Relaxed structures: Ga4AlP5

In Ga4AlP5, one P atom in 15 (site 4 of 5) was replaced by Si or As. All runs used one cell of 30 atoms, in which the atoms and the lattice relaxed.

Ga4AlP5 (Cm), relaxed in LDA (VASP):
{"group": "Cm", "cell": {"a": 6.621, "b": 3.824, "c": 15.745, "beta": 98.05}, "sites": [["Al", "2a", 0.4, 0, 0.2001], ["Ga", "2a", 0.1, 0.5, 0.7998], ["Ga", "2a", 0.2001, 0, 0.6004], ["Ga", "2a", 0.3003, 0.5, 0.4008], ["Ga", "2a", 0.4997, 0.5, 0.9991], ["P", "2a", 0.0499, 0.5, 0.65], ["P", "2a", 0.1502, 0, 0.4506], ["P", "2a", 0.2502, 0.5, 0.2507], ["P", "2a", 0.3497, 0, 0.0492], ["P", "2a", 0.4499, 0.5, 0.8494]]}

Si substituting for P (site 4 of 5) in Ga4AlP5 (Cm), 1 in 15, relaxed in LDA (VASP):
30
Lattice="5.7482 -3.3187 -0.0027 5.7503 3.3224 -0.0013 -1.9216 1.1094 15.6174" pbc="T T T"
Ga 0.005 -0.003 0.017
Ga 3.824 -0.002 0.02
Ga 7.664 0.011 0.019
P 0 0 2.359
P 3.826 0.001 2.362
P 7.662 0.008 2.361
Ga 1.912 -1.104 3.13
Ga 5.746 -1.105 3.119
Ga 3.832 2.217 3.12
P 1.911 -1.103 5.465
P 5.748 -1.11 5.457
P 3.837 2.218 5.458
Ga 3.827 -2.21 6.23
Ga 1.923 1.113 6.23
Ga 5.748 1.1 6.229
P 3.831 -2.212 8.56
P 1.916 1.109 8.56
P 5.748 1.109 8.558
Ga 3.832 0.001 9.346
Ga 7.665 0.003 9.345
Ga 0.002 -0.001 9.352
Si -0.007 0.004 11.698
P 3.827 0.002 11.693
P 7.662 0.006 11.692
Al 1.939 -1.12 12.502
Al 5.747 -1.072 12.502
Al 3.804 2.2 12.503
P 1.918 -1.107 14.869
P 5.741 -1.087 14.87
P 3.814 2.212 14.871

As substituting for P (site 4 of 5) in Ga4AlP5 (Cm), 1 in 15, relaxed in LDA (VASP):
30
Lattice="5.7487 -3.319 0.0007 5.7493 3.3201 0.0004 -1.9148 1.1055 15.6328" pbc="T T T"
Ga 0.002 -0.001 0.024
Ga 3.831 -0.001 0.027
Ga 7.665 0.003 0.027
P 0.002 -0.001 2.358
P 3.829 -0.001 2.362
P 7.664 0.004 2.362
Ga 1.914 -1.105 3.135
Ga 5.748 -1.107 3.128
Ga 3.833 2.214 3.127
P 1.914 -1.105 5.47
P 5.75 -1.111 5.465
P 3.838 2.215 5.464
Ga 3.829 -2.211 6.237
Ga 1.923 1.11 6.236
Ga 5.75 1.1 6.237
P 3.827 -2.209 8.573
P 1.923 1.111 8.573
P 5.749 1.099 8.573
Ga 0.001 0 9.311
Ga 3.833 0 9.359
Ga 7.666 0.001 9.36
As 0.001 -0.001 11.721
P 3.834 -0.001 11.708
P 7.667 0 11.708
Al 1.966 -1.135 12.53
Al 5.751 -1.051 12.53
Al 3.786 2.184 12.53
P 1.923 -1.11 14.882
P 5.751 -1.1 14.883
P 3.829 2.209 14.882
